Crystal record: Au2InSi3 (P-4m2)

This crystal was modelled from Au2InAl3 (P-4m2) by replacing Al by Si.

How was it computed?
We optimised the atoms and lattice with plane-wave r2SCAN in our DFT code, keeping the symmetry. For comparison we relaxed it with PBEsol (our DFT code).

Computing times, on virtual CPUs of a shared AMD EPYC server
Method | k-points | One run
r2SCAN (our DFT code) | 9×9×7 | 47 s on 1 CPU
PBEsol (our DFT code) | 9×9×7 | 27 s on 1 CPU
MS2 (GPAW) | 9×9×7 | not given
HSE06 (our DFT code) | 7×7×6 | 52 s on 4 CPUs
One run is the wall time to compute the 6-atom cell from scratch, at fixed geometry with those k-points, plus any analysis of its bands, orbitals and charges, which differs between methods.

A machine-learned potential finds that this structure, once disturbed, distorts and gains at least 43 meV per atom. The plasma energy is the unscreened one, from the bands' slopes on the Fermi surface, which was sampled on a fine grid of its own, and not on the k-mesh. It is not the plasmon's energy, which is shifted by transitions between bands. Among metals that have been measured, Drude fits to optical data mostly come within 10% of such values for simple and noble metals. They are up to about 40% lower for transition metals and their compounds, and lower still for strongly correlated ones. The mean over directions is a root mean square. Spin-orbit coupling can matter with Au: in tests on metals with 5d elements, it lowered the plasma energy by 5% typically and 17% at most. The product ρλ of resistivity and mean free path follows from the Fermi surface alone, which was sampled on a fine grid of its own, and not on the k-mesh. It assumes one mean free path λ for all electrons, and gives neither ρ nor λ by itself. The smaller it is, the less resistivity a thin film's or wire's surfaces add. As a guide to real films it is rough: among metals that have been measured, fits to resistivity against thickness match it for some, and are larger for most, at times tenfold. The mean over directions is a harmonic one. Spin-orbit coupling can matter with Au: in tests on W and Pt, it raised ρλ by 10 to 25%.

Where are the atoms?
The crystal is tetragonal (P-4m2). Its primitive cell in extended XYZ format, in Å:
6
Lattice="4.3842 0 0 0 4.3842 0 0 0 6.1022" pbc="T T T"
Si 2.192 2.192 0
Si 2.192 2.192 3.051
Si 0 0 3.051
In 0 0 0
Au 0 2.192 1.705
Au 2.192 0 4.397

What does the calculation predict?
Formation energy (eV/atom): r2SCAN gives 0.217, PBEsol gives 0.107
Volume per atom (Å³): r2SCAN gives 19.55, PBEsol gives 19.27
Drude plasma energy (mean over directions), in eV: r2SCAN gives 5.32, PBEsol gives 5.29
Resistivity times mean free path, ρλ (mean over directions), in 10⁻¹⁶ Ω m²: r2SCAN gives 13.8, PBEsol gives 13.6

It has no band gap in r2SCAN. It has none in HSE06 either.

What is known of its stability?
At 0 K, PBEsol finds it unstable against strain. In r2SCAN it is unstable against its elements.